Relaxed structures: GaAlNBi

Biaxial strain was applied to GaAlNBi in the (010) plane. Positive strain is tensile. Indices refer to the conventional cell of the ordered crystal (Pmn21). The atoms and the rest of the lattice relaxed, so that the only stress is the imposed one.

GaAlNBi (Pmn21), +1.2% biaxial strain in the (010) plane, relaxed in r2SCAN+D3(BJ) (VASP):
{"group": "Pmn2_1", "cell": {"a": 3.23, "b": 9.356, "c": 5.313}, "sites": [["Al", "2a", 0, 0.2613, 0.5637], ["Bi", "2a", 0, 0.1489, 0.0699], ["Ga", "2a", 0, 0.4458, 0.9958], ["N", "2a", 0, 0.459, 0.6205]]}

GaAlNBi (Pmn21), +1.2% biaxial strain in the (010) plane, relaxed in rev-vdW-DF2 (VASP):
{"group": "Pmn2_1", "cell": {"a": 3.243, "b": 9.208, "c": 5.42}, "sites": [["Al", "2a", 0, 0.2545, 0.5635], ["Bi", "2a", 0, 0.1418, 0.0696], ["Ga", "2a", 0, 0.4457, 0.9951], ["N", "2a", 0, 0.457, 0.6219]]}

GaAlNBi (Pmn21), +2.4% biaxial strain in the (010) plane, relaxed in r2SCAN+D3(BJ) (VASP):
{"group": "Pmn2_1", "cell": {"a": 3.268, "b": 9.272, "c": 5.376}, "sites": [["Al", "2a", 0, 0.259, 0.5658], ["Bi", "2a", 0, 0.1487, 0.0716], ["Ga", "2a", 0, 0.4473, 0.993], ["N", "2a", 0, 0.4588, 0.6196]]}

GaAlNBi (Pmn21), +2.4% biaxial strain in the (010) plane, relaxed in rev-vdW-DF2 (VASP):
{"group": "Pmn2_1", "cell": {"a": 3.282, "b": 9.133, "c": 5.485}, "sites": [["Al", "2a", 0, 0.2521, 0.5656], ["Bi", "2a", 0, 0.142, 0.0717], ["Ga", "2a", 0, 0.4472, 0.9922], ["N", "2a", 0, 0.4565, 0.6204]]}

GaAlNBi (Pmn21), +3.6% biaxial strain in the (010) plane, relaxed in r2SCAN+D3(BJ) (VASP):
{"group": "Pmn2_1", "cell": {"a": 3.306, "b": 9.19, "c": 5.439}, "sites": [["Al", "2a", 0, 0.2569, 0.5674], ["Bi", "2a", 0, 0.1483, 0.0732], ["Ga", "2a", 0, 0.4485, 0.9907], ["N", "2a", 0, 0.4586, 0.6187]]}

GaAlNBi (Pmn21), +3.6% biaxial strain in the (010) plane, relaxed in rev-vdW-DF2 (VASP):
{"group": "Pmn2_1", "cell": {"a": 3.32, "b": 9.059, "c": 5.549}, "sites": [["Al", "2a", 0, 0.2498, 0.5674], ["Bi", "2a", 0, 0.1423, 0.0733], ["Ga", "2a", 0, 0.4487, 0.9898], ["N", "2a", 0, 0.4561, 0.6195]]}

GaAlNBi (Pmn21), +3.6% biaxial strain in the (010) plane, other dimensions held, relaxed in r2SCAN+D3(BJ) (VASP):
{"group": "Pmn2_1", "cell": {"a": 3.306, "b": 9.426, "c": 5.439}, "sites": [["Al", "2a", 0, 0.263, 0.5669], ["Bi", "2a", 0, 0.1554, 0.0725], ["Ga", "2a", 0, 0.449, 0.9914], ["N", "2a", 0, 0.4599, 0.6192]]}

GaAlNBi (Pmn21), +3.6% biaxial strain in the (010) plane, other dimensions held, relaxed in rev-vdW-DF2 (VASP):
{"group": "Pmn2_1", "cell": {"a": 3.32, "b": 9.283, "c": 5.549}, "sites": [["Al", "2a", 0, 0.256, 0.5667], ["Bi", "2a", 0, 0.1484, 0.0723], ["Ga", "2a", 0, 0.4488, 0.9908], ["N", "2a", 0, 0.4575, 0.6202]]}
